Relaxed structures: Be

In pure Be, a fraction x of the Be atoms was replaced by Ti. Every composition used one cell of 4 atoms, and the atoms and the lattice relaxed.

Be (Cmcm), relaxed in PBE (VASP):
{"group": "Cmcm", "cell": {"a": 2.259, "b": 3.925, "c": 3.571}, "sites": [["Be", "4c", 0, 0.3338, 0.75]]}

TiBe (Imma), relaxed in PBE (VASP):
{"group": "Imma", "cell": {"a": 2.88, "b": 4.119, "c": 8.566}, "sites": [["Be", "4e", 0, 0.25, 0.6591], ["Ti", "4e", 0, 0.25, 0.1144]]}
